Monoclinic YGaGe from first principles

YGaGe was modelled from YSi2 (P6/mmm) by replacing Si by Ge, then relaxing it anew from a structure of space group C2/m, then making a 2 + 2 superlattice of Ge and Ga (010) planes.

How was it computed?
r2SCAN: meta-GGA DFT (VASP), gave the structure
PBEsol: plane-wave DFT (GPAW), relaxed for itself
PET-OMAD-S: machine-learned potential, relaxed for itself

Computing times, on virtual CPUs of a shared Intel Xeon server
Method | k-points | One run
r2SCAN (VASP) | 5×4×3 | not given
PBEsol (GPAW) | 5×4×3 | 4.1 min on 8 CPUs
PET-OMAD-S | n/a | under 1 s on 1 CPU
One run is the wall time to compute the 24-atom cell from scratch, at fixed geometry with those k-points, plus any analysis of its bands, orbitals and charges, which differs between methods.

The density of states is a broadened average over interpolated bands, and can be 20% or more from the value at the Fermi level itself.

Where are the atoms?
data_YGaGe
_symmetry_space_group_name_H-M 'P2/c'
_symmetry_Int_Tables_number 13
_cell_length_a 6.269
_cell_length_b 8.076
_cell_length_c 10.667
_cell_angle_alpha 90
_cell_angle_beta 103.25
_cell_angle_gamma 90
loop_
_atom_site_label
_atom_site_fract_x
_atom_site_fract_y
_atom_site_fract_z
Ga1 0.3496 0.3822 0.1423
Ge1 0.3399 0.1308 0.6463
Ga2 0.1303 0.6232 0.184
Ge2 0.1549 0.1267 0.1934
Y1 0.2109 0.3688 0.4206
Y2 0.2174 0.1192 0.9226

What is known of its stability?
At 0 K, PET-OMAD-S finds no imaginary vibration in a supercell of 48 atoms.

What does the calculation predict?
Property | Method and value
Formation energy (eV/atom) | r2SCAN gives −0.667, PBEsol gives −0.630, PET-OMAD-S gives −0.634
Volume per atom (Å³) | r2SCAN gives 21.90, PBEsol gives 21.28, PET-OMAD-S gives 21.11
Bulk modulus (GPa) | PET-OMAD-S gives 71
Density of states within 0.4 eV of E_F (states/eV per atom) | r2SCAN gives 0.34, PBEsol gives 0.40

It has no band gap in r2SCAN.